Relaxed structures: Cd5Zn2S4Se3

One point defect at a time was put into Cd5Zn2S4Se3: Se vacancy (site 1 of 3); Cd vacancy (site 5 of 5). The perfect cell has 42 atoms. Its lattice was held, and the atoms relaxed.

Cd5Zn2S4Se3 (R3m), relaxed in r2SCAN:
{"group": "R3m", "cell": {"a": 4.118, "c": 71.708}, "sites": [["Cd", "3a", 0, 0, 0.1452], ["Cd", "3a", 0, 0, 0.4308], ["Cd", "3a", 0, 0, 0.5717], ["Cd", "3a", 0, 0, 0.7124], ["Cd", "3a", 0, 0, 0.9941], ["S", "3a", 0, 0, 0.1099], ["S", "3a", 0, 0, 0.2507], ["S", "3a", 0, 0, 0.5362], ["S", "3a", 0, 0, 0.9587], ["Se", "3a", 0, 0, 0.394], ["Se", "3a", 0, 0, 0.6757], ["Se", "3a", 0, 0, 0.8266], ["Zn", "3a", 0, 0, 0.2831], ["Zn", "3a", 0, 0, 0.8607]]}

Cd5Zn2S4Se3 (R3m), relaxed in PBEsol:
{"group": "R3m", "cell": {"a": 4.085, "c": 71.082}, "sites": [["Cd", "3a", 0, 0, 0.1451], ["Cd", "3a", 0, 0, 0.4309], ["Cd", "3a", 0, 0, 0.5717], ["Cd", "3a", 0, 0, 0.7124], ["Cd", "3a", 0, 0, 0.994], ["S", "3a", 0, 0, 0.1099], ["S", "3a", 0, 0, 0.2506], ["S", "3a", 0, 0, 0.5362], ["S", "3a", 0, 0, 0.9587], ["Se", "3a", 0, 0, 0.394], ["Se", "3a", 0, 0, 0.6757], ["Se", "3a", 0, 0, 0.8266], ["Zn", "3a", 0, 0, 0.2832], ["Zn", "3a", 0, 0, 0.8608]]}

Cd5Zn2S4Se3 (R3m), relaxed in r2SCAN+D4:
{"group": "R3m", "cell": {"a": 4.1, "c": 71.489}, "sites": [["Cd", "3a", 0, 0, 0.1451], ["Cd", "3a", 0, 0, 0.4308], ["Cd", "3a", 0, 0, 0.5717], ["Cd", "3a", 0, 0, 0.7123], ["Cd", "3a", 0, 0, 0.994], ["S", "3a", 0, 0, 0.11], ["S", "3a", 0, 0, 0.2507], ["S", "3a", 0, 0, 0.5362], ["S", "3a", 0, 0, 0.9586], ["Se", "3a", 0, 0, 0.3941], ["Se", "3a", 0, 0, 0.6757], ["Se", "3a", 0, 0, 0.8267], ["Zn", "3a", 0, 0, 0.2831], ["Zn", "3a", 0, 0, 0.8607]]}

A neutral Se vacancy (site 1 of 3) in Cd5Zn2S4Se3 (R3m), 42-atom cell, relaxed in r2SCAN:
41
Lattice="0 -7.132 0 -6.1765 -3.566 0 2.0588 -1.1887 -23.9027" pbc="T T T"
Se -4.118 -7.132 -23.216
Se 0 -7.132 -23.243
Se -2.059 -3.566 -23.243
Cd 0 -7.132 -20.58
Cd -2.059 -3.566 -20.58
Cd -4.118 -7.132 -20.538
Se -4.118 -9.522 -19.485
Se -2.048 -5.937 -19.485
Se -0.011 -2.371 -19.485
Cd -4.118 -9.521 -16.808
Cd -2.049 -5.938 -16.808
Cd -0.01 -2.372 -16.808
S -2.08 -8.308 -15.903
S -4.118 -4.78 -15.903
S 0.022 -4.742 -15.903
Cd -2.555 -8.034 -13.349
Cd -4.118 -5.327 -13.349
Cd 0.496 -4.468 -13.349
Se 0 -7.132 -12.625
Se -2.059 -3.566 -12.625
Zn 0 -7.132 -10.234
Zn -2.059 -3.566 -10.234
Zn -4.118 -7.132 -9.755
S -4.118 -9.477 -9.46
S -2.087 -5.959 -9.46
S 0.028 -2.393 -9.459
Cd -4.118 -9.521 -6.877
Cd -2.048 -5.937 -6.877
Cd -0.01 -2.371 -6.876
S -2.063 -8.318 -5.99
S -4.117 -4.759 -5.99
S 0.004 -4.753 -5.99
Zn -2.058 -8.321 -3.634
Zn -4.118 -4.754 -3.634
Zn 0 -4.755 -3.634
S -4.119 -7.132 -2.987
S 0 -7.133 -2.987
S -2.058 -3.565 -2.987
Cd -4.125 -7.128 -0.416
Cd 0 -7.14 -0.415
Cd -2.052 -3.562 -0.415

A neutral Se vacancy (site 1 of 3) in Cd5Zn2S4Se3 (R3m), 42-atom cell, relaxed in PBEsol:
41
Lattice="0 -7.0752 0 -6.1273 -3.5376 0 2.0424 -1.1792 -23.6941" pbc="T T T"
Se -4.085 -7.075 -23.005
Se 0 -7.076 -23.036
Se -2.042 -3.537 -23.036
Cd -4.085 -7.075 -20.352
Cd 0 -7.075 -20.399
Cd -2.042 -3.537 -20.399
Se -4.085 -9.448 -19.305
Se -2.03 -5.889 -19.305
Se -0.012 -2.351 -19.305
Cd -4.085 -9.445 -16.651
Cd -2.033 -5.89 -16.651
Cd -0.01 -2.353 -16.651
S -2.065 -8.241 -15.755
S -4.085 -4.743 -15.755
S 0.022 -4.704 -15.755
Cd -2.536 -7.969 -13.222
Cd -4.085 -5.287 -13.222
Cd 0.494 -4.431 -13.222
Se 0 -7.075 -12.528
Se -2.043 -3.537 -12.528
Zn 0 -7.075 -10.138
Zn -2.043 -3.537 -10.138
Zn -4.085 -7.075 -9.717
S -4.085 -9.409 -9.388
S -2.064 -5.908 -9.388
S 0.021 -2.371 -9.387
Cd -4.085 -9.44 -6.828
Cd -2.037 -5.893 -6.828
Cd -0.006 -2.355 -6.827
S -2.044 -8.253 -5.946
S -4.084 -4.718 -5.946
S 0.002 -4.716 -5.946
Zn -2.041 -8.255 -3.601
Zn -4.084 -4.716 -3.601
Zn 0 -4.718 -3.601
S -4.086 -7.075 -2.962
S 0 -7.077 -2.96
S -2.041 -3.537 -2.96
Cd -4.093 -7.07 -0.415
Cd 0 -7.085 -0.413
Cd -2.034 -3.533 -0.413

A neutral Se vacancy (site 1 of 3) in Cd5Zn2S4Se3 (R3m), 42-atom cell, relaxed in r2SCAN+D4:
41
Lattice="0 -7.1006 0 -6.1493 -3.5503 0 2.0498 -1.1834 -23.8296" pbc="T T T"
Se 0 -7.101 -23.17
Se -2.05 -3.55 -23.17
Se -4.1 -7.101 -23.139
Cd -4.099 -7.101 -20.471
Cd 0 -7.101 -20.517
Cd -2.05 -3.55 -20.517
Se -4.099 -9.481 -19.415
Se -2.038 -5.91 -19.415
Se -0.011 -2.36 -19.415
Cd -4.1 -9.48 -16.748
Cd -2.039 -5.911 -16.748
Cd -0.011 -2.361 -16.748
S -2.072 -8.271 -15.839
S -4.099 -4.759 -15.839
S 0.022 -4.721 -15.839
Cd -2.549 -7.996 -13.293
Cd -4.099 -5.31 -13.292
Cd 0.499 -4.446 -13.292
Se 0 -7.101 -12.59
Se -2.05 -3.55 -12.59
Zn 0 -7.101 -10.203
Zn -2.05 -3.55 -10.203
Zn -4.1 -7.1 -9.76
S -4.1 -9.437 -9.441
S -2.076 -5.932 -9.441
S 0.026 -2.382 -9.441
Cd -4.1 -9.478 -6.867
Cd -2.041 -5.912 -6.867
Cd -0.009 -2.362 -6.866
S -2.053 -8.282 -5.976
S -4.099 -4.737 -5.976
S 0.003 -4.732 -5.976
Zn -2.049 -8.284 -3.627
Zn -4.099 -4.733 -3.627
Zn 0 -4.734 -3.627
S -4.101 -7.1 -2.983
S 0 -7.102 -2.983
S -2.049 -3.55 -2.983
Cd -4.108 -7.096 -0.421
Cd 0 -7.11 -0.42
Cd -2.042 -3.546 -0.42

A neutral Cd vacancy (site 5 of 5) in Cd5Zn2S4Se3 (R3m), 42-atom cell, spin-polarized, relaxed in r2SCAN:
41
Lattice="0 -7.132 0 -6.1765 -3.566 0 2.0588 -1.1887 -23.9027" pbc="T T T"
Se 0 -7.132 -23.198
Se -2.058 -3.566 -23.198
Se -4.117 -7.132 -22.989
Cd -0.001 -7.132 -20.488
Cd -2.06 -3.565 -20.488
Se -4.119 -9.242 -19.664
Se -2.291 -6.076 -19.664
Se 0.231 -2.51 -19.663
Cd -4.119 -9.505 -17.051
Cd -2.063 -5.945 -17.051
Cd 0.002 -2.379 -17.05
S -2.051 -8.325 -16.085
S -0.01 -4.759 -16.085
S -4.119 -4.743 -16.085
Cd -2.055 -8.323 -13.573
Cd -0.005 -4.757 -13.573
Cd -4.118 -4.749 -13.573
Se -4.118 -7.132 -12.47
Se 0 -7.132 -12.459
Se -2.059 -3.566 -12.459
Zn -4.118 -7.132 -10.006
Zn 0 -7.132 -9.999
Zn -2.059 -3.566 -9.999
S -4.118 -9.508 -9.353
S -2.06 -5.944 -9.353
S 0.001 -2.378 -9.351
Cd -4.117 -9.509 -6.788
Cd -2.059 -5.944 -6.788
Cd 0.001 -2.378 -6.785
S -2.058 -8.321 -5.898
S -4.116 -4.754 -5.898
S 0 -4.756 -5.898
Zn -2.056 -8.323 -3.556
Zn -4.119 -4.756 -3.556
Zn 0.001 -4.753 -3.556
S -4.118 -7.132 -2.906
S 0.001 -7.134 -2.905
S -2.057 -3.566 -2.905
Cd -4.212 -7.077 -0.348
Cd -1.963 -3.511 -0.348
Cd 0 -0.11 -0.348

A neutral Cd vacancy (site 5 of 5) in Cd5Zn2S4Se3 (R3m), 42-atom cell, spin-polarized, relaxed in PBEsol:
41
Lattice="0 -7.0752 0 -6.1273 -3.5376 0 2.0424 -1.1792 -23.6941" pbc="T T T"
Se 0 -7.075 -22.98
Se -2.042 -3.538 -22.98
Se -4.084 -7.075 -22.722
Cd -0.001 -7.075 -20.298
Cd -2.043 -3.537 -20.298
Se -4.086 -9.123 -19.52
Se -2.312 -6.051 -19.52
Se 0.268 -2.513 -19.52
Cd -4.086 -9.424 -16.927
Cd -2.051 -5.9 -16.927
Cd 0.006 -2.362 -16.927
S -2.03 -8.261 -15.969
S -4.086 -4.701 -15.969
S -0.015 -4.724 -15.969
Cd -2.037 -8.258 -13.477
Cd -4.086 -4.71 -13.478
Cd -0.006 -4.72 -13.478
Se -4.085 -7.075 -12.377
Se 0 -7.075 -12.362
Se -2.043 -3.538 -12.362
Zn -4.085 -7.075 -9.919
Zn 0 -7.076 -9.909
Zn -2.042 -3.537 -9.909
S -4.085 -9.432 -9.271
S -2.043 -5.897 -9.271
S 0.001 -2.359 -9.269
Cd -4.084 -9.433 -6.725
Cd -2.043 -5.897 -6.725
Cd 0.002 -2.36 -6.721
S -2.042 -8.255 -5.839
S -4.083 -4.716 -5.839
S 0 -4.719 -5.839
Zn -2.039 -8.256 -3.505
Zn -4.086 -4.718 -3.505
Zn 0.001 -4.715 -3.505
S -4.087 -7.074 -2.861
S 0.001 -7.079 -2.86
S -2.039 -3.537 -2.86
Cd -4.191 -7.014 -0.324
Cd -1.936 -3.477 -0.323
Cd 0 -0.123 -0.323

A neutral Cd vacancy (site 5 of 5) in Cd5Zn2S4Se3 (R3m), 42-atom cell, spin-polarized, relaxed in r2SCAN+D4:
41
Lattice="0 -7.1006 0 -6.1493 -3.5503 0 2.0498 -1.1834 -23.8296" pbc="T T T"
Se 0 -7.101 -23.124
Se -2.05 -3.55 -23.124
Se -4.099 -7.101 -22.889
Cd 0 -7.101 -20.423
Cd -2.05 -3.55 -20.423
Se -4.1 -9.181 -19.616
Se -2.298 -6.06 -19.616
Se 0.247 -2.51 -19.616
Cd -4.1 -9.461 -17.012
Cd -2.055 -5.92 -17.012
Cd 0.004 -2.369 -17.012
S -2.04 -8.29 -16.042
S -4.1 -4.721 -16.043
S -0.011 -4.74 -16.043
Cd -2.045 -8.287 -13.539
Cd -4.1 -4.728 -13.539
Cd -0.005 -4.737 -13.539
Se -4.1 -7.1 -12.431
Se 0 -7.101 -12.419
Se -2.05 -3.55 -12.419
Zn -4.1 -7.1 -9.973
Zn 0 -7.101 -9.965
Zn -2.049 -3.55 -9.965
S -4.099 -9.466 -9.324
S -2.051 -5.918 -9.324
S 0.001 -2.367 -9.322
Cd -4.099 -9.467 -6.767
Cd -2.05 -5.918 -6.767
Cd 0.001 -2.368 -6.764
S -2.05 -8.284 -5.874
S -4.098 -4.733 -5.874
S 0 -4.736 -5.874
Zn -2.048 -8.285 -3.538
Zn -4.101 -4.735 -3.538
Zn 0 -4.732 -3.538
S -4.101 -7.1 -2.892
S 0 -7.103 -2.892
S -2.047 -3.549 -2.892
Cd -4.2 -7.042 -0.343
Cd -1.948 -3.492 -0.342
Cd 0 -0.117 -0.342
